Relaxed structures: BaLiAgGeSe4

A uniaxial stress strained BaLiAgGeSe4 along [001]. Positive strain is tensile. The atoms and the rest of the lattice relaxed, so that the only stress is the imposed one.

BaLiAgGeSe4 (I-4), relaxed in WC (SIESTA):
{"group": "I-4", "cell": {"a": 7.08, "c": 8.233}, "sites": [["Ag", "2c", 0, 0.5, 0.25], ["Ba", "2a", 0, 0, 0], ["Ge", "2b", 0, 0, 0.5], ["Li", "2d", 0, 0.5, 0.75], ["Se", "8g", 0.1925, 0.7988, 0.6663]]}

BaLiAgGeSe4 (I-4), +1% uniaxial strain along [001], relaxed in PBEsol (our DFT code):
{"group": "I-4", "cell": {"a": 6.982, "c": 8.355}, "sites": [["Ag", "2c", 0, 0.5, 0.25], ["Ba", "2a", 0, 0, 0], ["Ge", "2b", 0, 0, 0.5], ["Li", "2d", 0, 0.5, 0.75], ["Se", "8g", 0.1917, 0.8006, 0.6635]]}

BaLiAgGeSe4 (I-4), +1% uniaxial strain along [001], relaxed in r2SCAN (our DFT code):
{"group": "I-4", "cell": {"a": 7.05, "c": 8.52}, "sites": [["Ag", "2c", 0, 0.5, 0.25], ["Ba", "2a", 0, 0, 0], ["Ge", "2b", 0, 0, 0.5], ["Li", "2d", 0, 0.5, 0.75], ["Se", "8g", 0.1876, 0.8012, 0.66]]}

BaLiAgGeSe4 (I-4), +1% uniaxial strain along [001], relaxed in WC (SIESTA):
{"group": "I-4", "cell": {"a": 7.063, "c": 8.319}, "sites": [["Ag", "2c", 0, 0.5, 0.25], ["Ba", "2a", 0, 0, 0], ["Ge", "2b", 0, 0, 0.5], ["Li", "2d", 0, 0.5, 0.75], ["Se", "8g", 0.1923, 0.7989, 0.6657]]}

BaLiAgGeSe4 (I-4), +2% uniaxial strain along [001], relaxed in PBEsol (our DFT code):
{"group": "I-4", "cell": {"a": 6.965, "c": 8.438}, "sites": [["Ag", "2c", 0, 0.5, 0.25], ["Ba", "2a", 0, 0, 0], ["Ge", "2b", 0, 0, 0.5], ["Li", "2d", 0, 0.5, 0.75], ["Se", "8g", 0.1916, 0.8006, 0.6628]]}

BaLiAgGeSe4 (I-4), +2% uniaxial strain along [001], relaxed in r2SCAN (our DFT code):
{"group": "I-4", "cell": {"a": 7.031, "c": 8.604}, "sites": [["Ag", "2c", 0, 0.5, 0.25], ["Ba", "2a", 0, 0, 0], ["Ge", "2b", 0, 0, 0.5], ["Li", "2d", 0, 0.5, 0.75], ["Se", "8g", 0.1876, 0.8011, 0.6593]]}

BaLiAgGeSe4 (I-4), +2% uniaxial strain along [001], relaxed in WC (SIESTA):
{"group": "I-4", "cell": {"a": 7.045, "c": 8.401}, "sites": [["Ag", "2c", 0, 0.5, 0.25], ["Ba", "2a", 0, 0, 0], ["Ge", "2b", 0, 0, 0.5], ["Li", "2d", 0, 0.5, 0.75], ["Se", "8g", 0.1921, 0.7989, 0.6651]]}

BaLiAgGeSe4 (I-4), +3% uniaxial strain along [001], relaxed in PBEsol (our DFT code):
{"group": "I-4", "cell": {"a": 6.947, "c": 8.521}, "sites": [["Ag", "2c", 0, 0.5, 0.25], ["Ba", "2a", 0, 0, 0], ["Ge", "2b", 0, 0, 0.5], ["Li", "2d", 0, 0.5, 0.75], ["Se", "8g", 0.1915, 0.8006, 0.6622]]}

BaLiAgGeSe4 (I-4), +3% uniaxial strain along [001], relaxed in r2SCAN (our DFT code):
{"group": "I-4", "cell": {"a": 7.013, "c": 8.688}, "sites": [["Ag", "2c", 0, 0.5, 0.25], ["Ba", "2a", 0, 0, 0], ["Ge", "2b", 0, 0, 0.5], ["Li", "2d", 0, 0.5, 0.75], ["Se", "8g", 0.1876, 0.801, 0.6585]]}

BaLiAgGeSe4 (I-4), +3% uniaxial strain along [001], relaxed in WC (SIESTA):
{"group": "I-4", "cell": {"a": 7.027, "c": 8.483}, "sites": [["Ag", "2c", 0, 0.5, 0.25], ["Ba", "2a", 0, 0, 0], ["Ge", "2b", 0, 0, 0.5], ["Li", "2d", 0, 0.5, 0.75], ["Se", "8g", 0.192, 0.7989, 0.6645]]}

BaLiAgGeSe4 (I-4), +3% uniaxial strain along [001], other dimensions held, relaxed in PBEsol (our DFT code):
{"group": "I-4", "cell": {"a": 7.0, "c": 8.521}, "sites": [["Ag", "2c", 0, 0.5, 0.25], ["Ba", "2a", 0, 0, 0], ["Ge", "2b", 0, 0, 0.5], ["Li", "2d", 0, 0.5, 0.75], ["Se", "8g", 0.1917, 0.8023, 0.6622]]}

BaLiAgGeSe4 (I-4), +3% uniaxial strain along [001], other dimensions held, relaxed in r2SCAN (our DFT code):
{"group": "I-4", "cell": {"a": 7.069, "c": 8.688}, "sites": [["Ag", "2c", 0, 0.5, 0.25], ["Ba", "2a", 0, 0, 0], ["Ge", "2b", 0, 0, 0.5], ["Li", "2d", 0, 0.5, 0.75], ["Se", "8g", 0.1876, 0.8026, 0.6586]]}

BaLiAgGeSe4 (I-4), +3% uniaxial strain along [001], other dimensions held, relaxed in WC (SIESTA):
{"group": "I-4", "cell": {"a": 7.079, "c": 8.483}, "sites": [["Ag", "2c", 0, 0.5, 0.25], ["Ba", "2a", 0, 0, 0], ["Ge", "2b", 0, 0, 0.5], ["Li", "2d", 0, 0.5, 0.75], ["Se", "8g", 0.1921, 0.8005, 0.6646]]}
